Relaxed structures: WSiC2

In WSiC2, every W atom was replaced by Nb or Mo. Each began in the structure of WSiC2, and the atoms and the lattice relaxed within its symmetry.

MoSiC2 (P63mc), relaxed in LDA:
{"group": "P6_3mc", "cell": {"a": 3.07, "c": 11.049}, "sites": [["C", "2a", 0, 0, 0.015], ["C", "2b", "1/3", "2/3", 0.2405], ["Mo", "2b", "1/3", "2/3", 0.431], ["Si", "2a", 0, 0, 0.1895]]}
